Computed properties of InB3P2Sb2 (R3m)

This crystal was built from InAl3P2Sb2 (R3m; itself made from AlP by substitution) by replacing Al by B.

How was it computed?
Our DFT code relaxed the cell in r2SCAN, with our DFT code's soft PAW datasets, plane waves to 500 eV, Gaussian smearing of 0.1 eV. That geometry also served for the hybrid HSEsol (our DFT code). A copy was also relaxed with PBE (our DFT code) and the machine-learned potential SevenNet-0.

Computing times, on virtual CPUs of a shared Intel Xeon (Granite Rapids) server
Method | k-points | One run
r2SCAN (our DFT code) | 8×8×8 | 3.3 min on 1 CPU
r2SCAN (VASP) | 8×8×8 | not given
PBE (our DFT code) | 8×8×8 | 2.5 min on 1 CPU
HSEsol (our DFT code) | 4×4×4 | 5 min on 1 CPU
SevenNet-0 | n/a | under 1 s on 1 CPU
One run is the wall time to compute the 8-atom cell from scratch, at fixed geometry with those k-points, plus any analysis of its bands, orbitals and charges, which differs between methods.

The HSEsol k-mesh misses a band edge, which was reached by a step of 0.13 eV along the r2SCAN bands. The formation energy's elemental references include orthorhombic P.

Where are the atoms?
data_InB3P2Sb2
_symmetry_space_group_name_H-M 'R3m'
_symmetry_Int_Tables_number 160
_cell_length_a 3.695
_cell_length_b 3.695
_cell_length_c 36.979
_cell_angle_alpha 90
_cell_angle_beta 90
_cell_angle_gamma 120
loop_
_atom_site_label
_atom_site_fract_x
_atom_site_fract_y
_atom_site_fract_z
B1 0 0 0.2435
B2 0 0 0.5072
B3 0 0 0.7582
P1 0 0 0.2962
P2 0 0 0.56
In1 0 0 0.9946
Sb1 0 0 0.8197
Sb2 0 0 0.0707

In has 3 P at 2.43 and 1 Sb at 2.82 Å.

What does the calculation predict?
Property | Method and value
Band gap (eV) | r2SCAN gives 0.22, HSEsol gives 0.65, PBE gives 0.00
Formation energy (eV/atom) | r2SCAN gives 0.150, PBE gives 0.217, SevenNet-0 gives 0.199
Volume per atom (Å³) | r2SCAN gives 18.22, PBE gives 18.48, SevenNet-0 gives 18.15
Bulk modulus (GPa) | SevenNet-0 gives 87

The r2SCAN gap is so narrow that the bands may be crossed or inverted.

What is known of its stability?
At 0 K, SevenNet-0 finds a vibration that is very soft or unstable. In r2SCAN it is unstable against its elements.